Relaxed structures: GaAlBAs3

Films of GaAlBAs3 with (010) faces were cut to different thicknesses. Each has the bulk's composition, and bare surfaces. Indices refer to the conventional cell of the ordered crystal (Cm). The in-plane lattice was held at the bulk's, and all atoms relaxed.

GaAlBAs3 (Cm), relaxed in r2SCAN+rVV10:
{"group": "Cm", "cell": {"a": 12.591, "b": 3.76, "c": 5.434, "beta": 115.46}, "sites": [["Al", "2a", 0.0036, 0, 0.004], ["As", "2a", 0.0162, 0.5, 0.2933], ["As", "2a", 0.1667, 0, 0.8713], ["As", "2a", 0.3175, 0.5, 0.593], ["B", "2a", 0.1671, 0.5, 0.6608], ["Ga", "2a", 0.329, 0, 0.3276]]}

The (010) surface of GaAlBAs3 (Cm), 3.8 Å film, relaxed in HSE06:
12
Lattice="11.3966 0.0025 0 -0.0087 5.4505 0 0 0 14.8768" pbc="T T F"
As 7.816 1.734 6.293
As 11.165 1.731 6.282
As 3.799 1.274 6.404
B 9.497 2.533 7.131
Ga 1.876 2.505 7.224
Al 5.715 2.495 7.244
Al 0.012 5.219 7.632
Ga 7.57 5.231 7.653
B 3.794 5.257 7.746
As 9.493 4 8.473
As 2.114 4.458 8.584
As 5.462 4.455 8.595

The (010) surface of GaAlBAs3 (Cm), 3.8 Å film, relaxed in PBEsol:
12
Lattice="11.3736 -0.0002 0 -0.0099 5.4397 0 0 0 14.8768" pbc="T T F"
As 7.805 1.733 6.285
As 11.142 1.738 6.274
As 3.786 1.272 6.401
B 9.478 2.524 7.133
Ga 1.868 2.493 7.242
Al 5.707 2.478 7.267
Al 0.015 5.198 7.61
Ga 7.55 5.213 7.635
B 3.786 5.244 7.744
As 9.468 3.992 8.476
As 2.113 4.453 8.592
As 5.45 4.458 8.603

The (010) surface of GaAlBAs3 (Cm), 3.8 Å film, relaxed in r2SCAN:
12
Lattice="11.3974 0 0 -0.0098 5.4475 0 0 0 14.8768" pbc="T T F"
As 7.815 1.725 6.295
As 11.171 1.725 6.289
As 3.795 1.279 6.414
B 9.498 2.529 7.127
Ga 1.872 2.505 7.225
Al 5.718 2.494 7.238
Al 0.014 5.217 7.639
Ga 7.566 5.228 7.652
B 3.794 5.253 7.75
As 9.489 4.003 8.463
As 2.111 4.449 8.582
As 5.468 4.449 8.588

The (010) surface of GaAlBAs3 (Cm), 3.8 Å film, relaxed in r2SCAN+rVV10:
12
Lattice="11.3679 -0.0002 0 -0.0099 5.4345 0 0 0 14.8768" pbc="T T F"
As 7.793 1.722 6.288
As 11.145 1.722 6.283
As 3.784 1.274 6.411
B 9.473 2.523 7.123
Ga 1.868 2.499 7.228
Al 5.702 2.487 7.24
Al 0.013 5.205 7.637
Ga 7.547 5.216 7.649
B 3.784 5.24 7.753
As 9.463 3.991 8.466
As 2.104 4.439 8.589
As 5.456 4.439 8.594

The (010) surface of GaAlBAs3 (Cm), 5.6 Å film, relaxed in HSE06:
18
Lattice="11.3966 0.0025 0 -0.0087 5.4505 0 0 0 16.7536" pbc="T T F"
As 7.865 1.514 6.23
As 11.127 1.525 6.23
As 3.798 1.081 6.424
Ga 1.872 2.534 6.815
Al 5.727 2.526 6.811
B 9.495 2.499 6.937
B 3.796 0.179 8.377
Ga 7.649 0.212 8.377
Al 11.328 0.24 8.377
As 9.497 3.977 8.377
As 2.055 4.438 8.377
As 5.512 4.414 8.377
B 9.495 2.499 9.817
Ga 1.872 2.534 9.938
Al 5.727 2.526 9.943
As 3.798 1.081 10.33
As 7.865 1.514 10.524
As 11.127 1.525 10.524

The (010) surface of GaAlBAs3 (Cm), 5.6 Å film, relaxed in PBEsol:
18
Lattice="11.3736 -0.0002 0 -0.0099 5.4397 0 0 0 16.7536" pbc="T T F"
As 7.861 1.501 6.229
As 11.103 1.528 6.22
As 3.783 1.059 6.422
Ga 1.868 2.52 6.835
Al 5.716 2.503 6.831
B 9.479 2.493 6.946
B 3.785 0.189 8.377
Ga 7.63 0.226 8.377
Al 11.302 0.266 8.377
As 9.476 3.974 8.377
As 2.046 4.438 8.377
As 5.496 4.416 8.377
B 9.479 2.493 9.807
Ga 1.868 2.52 9.919
Al 5.716 2.503 9.923
As 3.783 1.059 10.332
As 7.861 1.501 10.524
As 11.103 1.528 10.533

The (010) surface of GaAlBAs3 (Cm), 5.6 Å film, relaxed in r2SCAN:
18
Lattice="11.3974 0 0 -0.0098 5.4475 0 0 0 16.7536" pbc="T T F"
As 7.861 1.507 6.235
As 11.135 1.523 6.233
As 3.795 1.089 6.417
Ga 1.872 2.532 6.816
Al 5.726 2.526 6.803
B 9.496 2.494 6.929
B 3.797 0.182 8.377
Ga 7.645 0.205 8.377
Al 11.334 0.233 8.377
As 9.496 3.972 8.377
As 2.052 4.429 8.377
As 5.514 4.405 8.377
B 9.496 2.494 9.824
Ga 1.872 2.532 9.938
Al 5.726 2.526 9.951
As 3.795 1.089 10.336
As 7.861 1.507 10.519
As 11.135 1.523 10.521

The (010) surface of GaAlBAs3 (Cm), 5.6 Å film, relaxed in r2SCAN+rVV10:
18
Lattice="11.3679 -0.0002 0 -0.0099 5.4345 0 0 0 16.7536" pbc="T T F"
As 7.84 1.499 6.235
As 11.109 1.518 6.233
As 3.783 1.083 6.416
Ga 1.868 2.528 6.818
Al 5.71 2.522 6.801
B 9.472 2.489 6.929
B 3.787 0.183 8.377
Ga 7.624 0.208 8.377
Al 11.304 0.236 8.377
As 9.471 3.965 8.377
As 2.047 4.419 8.377
As 5.5 4.395 8.377
B 9.472 2.489 9.824
Ga 1.868 2.528 9.936
Al 5.71 2.522 9.953
As 3.783 1.083 10.337
As 7.84 1.499 10.519
As 11.109 1.518 10.521

The (010) surface of GaAlBAs3 (Cm), 7.5 Å film, relaxed in HSE06:
24
Lattice="11.3966 0.0025 0 -0.0087 5.4505 0 0 0 18.6304" pbc="T T F"
As 7.88 1.523 6.233
As 11.113 1.558 6.216
As 3.798 1.041 6.445
Al 5.724 2.446 6.907
Ga 1.882 2.469 6.893
B 9.494 2.482 7.025
Al 11.34 0.158 8.241
B 3.797 0.086 8.334
Ga 7.642 0.129 8.277
As 5.504 4.346 8.373
As 2.063 4.37 8.367
As 9.5 3.937 8.469
As 3.806 1.211 10.161
As 7.765 1.646 10.263
As 11.207 1.622 10.257
B 9.491 2.812 10.297
Ga 1.94 2.853 10.353
Al 5.638 2.882 10.39
B 3.791 5.206 11.606
Al 0.022 5.17 11.724
Ga 7.576 5.196 11.737
As 9.492 3.767 12.186
As 2.177 4.247 12.397
As 5.411 4.282 12.414

The (010) surface of GaAlBAs3 (Cm), 7.5 Å film, relaxed in PBEsol:
24
Lattice="11.3736 -0.0002 0 -0.0099 5.4397 0 0 0 18.6304" pbc="T T F"
As 7.878 1.502 6.243
As 11.087 1.561 6.212
As 3.783 1.027 6.444
Al 5.719 2.417 6.939
Ga 1.876 2.456 6.916
B 9.476 2.474 7.038
Al 11.312 0.171 8.243
B 3.788 0.093 8.332
Ga 7.627 0.131 8.295
As 5.489 4.347 8.371
As 2.056 4.371 8.366
As 9.478 3.929 8.473
As 3.796 1.209 10.158
As 11.181 1.627 10.26
As 7.748 1.651 10.265
B 9.47 2.812 10.298
Ga 1.936 2.851 10.335
Al 5.621 2.891 10.387
B 3.784 5.193 11.593
Al 0.028 5.137 11.692
Ga 7.557 5.176 11.715
As 9.465 3.746 12.186
As 2.187 4.222 12.387
As 5.395 4.281 12.418

The (010) surface of GaAlBAs3 (Cm), 7.5 Å film, relaxed in r2SCAN:
24
Lattice="11.3974 0 0 -0.0098 5.4475 0 0 0 18.6304" pbc="T T F"
As 7.875 1.514 6.24
As 11.122 1.557 6.221
As 3.794 1.047 6.442
Al 5.723 2.449 6.892
Ga 1.883 2.47 6.89
B 9.494 2.481 7.015
Al 11.345 0.153 8.239
B 3.798 0.084 8.333
Ga 7.638 0.124 8.279
As 5.508 4.336 8.372
As 2.059 4.36 8.367
As 9.498 3.94 8.456
As 3.804 1.216 10.174
As 7.763 1.636 10.263
As 11.211 1.612 10.259
B 9.492 2.807 10.297
Ga 1.935 2.847 10.351
Al 5.642 2.877 10.392
B 3.79 5.205 11.616
Al 0.019 5.173 11.739
Ga 7.576 5.194 11.74
As 9.488 3.771 12.188
As 2.172 4.238 12.391
As 5.419 4.281 12.41

The (010) surface of GaAlBAs3 (Cm), 7.5 Å film, relaxed in r2SCAN+rVV10:
24
Lattice="11.3679 -0.0002 0 -0.0099 5.4345 0 0 0 18.6304" pbc="T T F"
As 7.854 1.506 6.239
As 11.096 1.554 6.218
As 3.783 1.04 6.443
Al 5.707 2.443 6.893
Ga 1.879 2.466 6.895
B 9.469 2.475 7.015
Al 11.316 0.154 8.236
B 3.789 0.085 8.337
Ga 7.618 0.124 8.281
As 5.494 4.325 8.377
As 2.054 4.35 8.372
As 9.473 3.931 8.457
As 3.794 1.214 10.174
As 7.743 1.633 10.258
As 11.182 1.608 10.253
Ga 1.929 2.842 10.35
B 9.468 2.803 10.294
Al 5.627 2.872 10.394
B 3.78 5.192 11.615
Al 0.018 5.161 11.737
Ga 7.558 5.183 11.735
As 9.461 3.757 12.187
As 2.165 4.223 12.391
As 5.407 4.271 12.412

The (010) surface of GaAlBAs3 (Cm), 9.4 Å film, relaxed in HSE06:
30
Lattice="11.3966 0.0025 0 -0.0087 5.4505 0 0 0 20.5072" pbc="T T F"
As 7.876 1.506 6.214
As 11.12 1.53 6.212
As 3.795 1.02 6.522
Al 5.728 2.437 6.899
Ga 1.876 2.456 6.9
B 9.494 2.441 7.013
Al 11.322 0.13 8.246
Ga 7.67 0.107 8.266
As 2.056 4.37 8.35
As 5.516 4.357 8.333
B 3.795 0.078 8.43
As 9.5 3.904 8.451
As 3.803 1.196 10.254
As 11.174 1.543 10.254
As 7.798 1.556 10.254
Ga 1.888 2.802 10.254
Al 5.694 2.822 10.254
B 9.49 2.774 10.254
B 3.795 0.078 12.077
As 9.5 3.904 12.056
Ga 7.67 0.107 12.241
As 2.056 4.37 12.157
As 5.516 4.357 12.174
Al 11.322 0.13 12.261
B 9.494 2.441 13.494
Al 5.728 2.437 13.608
Ga 1.876 2.456 13.607
As 3.795 1.02 13.985
As 7.876 1.506 14.293
As 11.12 1.53 14.295

The (010) surface of GaAlBAs3 (Cm), 9.4 Å film, relaxed in PBEsol:
30
Lattice="11.3736 -0.0002 0 -0.0099 5.4397 0 0 0 20.5072" pbc="T T F"
As 7.87 1.49 6.218
As 11.097 1.534 6.207
As 3.78 1 6.538
Ga 1.869 2.438 6.939
Al 5.722 2.407 6.941
B 9.475 2.427 7.027
Al 11.293 0.14 8.244
Ga 7.661 0.111 8.274
As 5.504 4.361 8.333
B 3.785 0.082 8.445
As 2.049 4.369 8.36
As 9.479 3.894 8.452
As 3.792 1.198 10.254
As 11.144 1.543 10.254
As 7.788 1.555 10.254
Ga 1.876 2.793 10.254
Al 5.686 2.821 10.254
B 9.47 2.777 10.254
B 3.785 0.082 12.062
As 9.479 3.894 12.055
As 2.049 4.369 12.148
Ga 7.661 0.111 12.233
As 5.504 4.361 12.174
Al 11.293 0.14 12.263
B 9.475 2.427 13.481
Ga 1.869 2.438 13.568
Al 5.722 2.407 13.566
As 3.78 1 13.969
As 7.87 1.49 14.289
As 11.097 1.534 14.3

The (010) surface of GaAlBAs3 (Cm), 9.4 Å film, relaxed in r2SCAN:
30
Lattice="11.3974 0 0 -0.0098 5.4475 0 0 0 20.5072" pbc="T T F"
As 7.872 1.496 6.22
As 11.128 1.528 6.215
As 3.791 1.028 6.511
Al 5.726 2.438 6.883
Ga 1.876 2.455 6.898
B 9.494 2.439 7.005
Al 11.327 0.127 8.246
Ga 7.667 0.103 8.269
As 5.519 4.348 8.33
As 2.052 4.36 8.35
B 3.795 0.078 8.422
As 9.498 3.906 8.443
As 3.803 1.202 10.254
As 7.793 1.548 10.254
As 11.183 1.537 10.254
Ga 1.889 2.8 10.254
Al 5.694 2.821 10.254
B 9.491 2.767 10.254
B 3.795 0.078 12.085
As 9.498 3.906 12.064
Ga 7.667 0.103 12.238
As 5.519 4.348 12.178
As 2.052 4.36 12.157
Al 11.327 0.127 12.262
B 9.494 2.439 13.502
Al 5.726 2.438 13.624
Ga 1.876 2.455 13.61
As 3.791 1.028 13.996
As 7.872 1.496 14.287
As 11.128 1.528 14.292

The (010) surface of GaAlBAs3 (Cm), 9.4 Å film, relaxed in r2SCAN+rVV10:
30
Lattice="11.3679 -0.0002 0 -0.0099 5.4345 0 0 0 20.5072" pbc="T T F"
As 7.851 1.488 6.223
As 11.102 1.524 6.217
As 3.779 1.021 6.514
Al 5.71 2.433 6.886
Ga 1.872 2.45 6.905
B 9.469 2.432 7.009
Al 11.297 0.128 8.248
Ga 7.647 0.103 8.274
As 5.506 4.338 8.334
B 3.786 0.08 8.428
As 9.473 3.897 8.446
As 2.047 4.35 8.356
As 3.792 1.201 10.254
As 7.773 1.544 10.254
As 11.153 1.532 10.254
Ga 1.883 2.792 10.254
Al 5.68 2.814 10.254
B 9.466 2.763 10.254
B 3.786 0.08 12.079
As 9.473 3.897 12.061
Ga 7.647 0.103 12.234
As 5.506 4.338 12.173
As 2.047 4.35 12.151
Al 11.297 0.128 12.26
B 9.469 2.432 13.499
Al 5.71 2.433 13.621
Ga 1.872 2.45 13.602
As 3.779 1.021 13.993
As 7.851 1.488 14.284
As 11.102 1.524 14.29
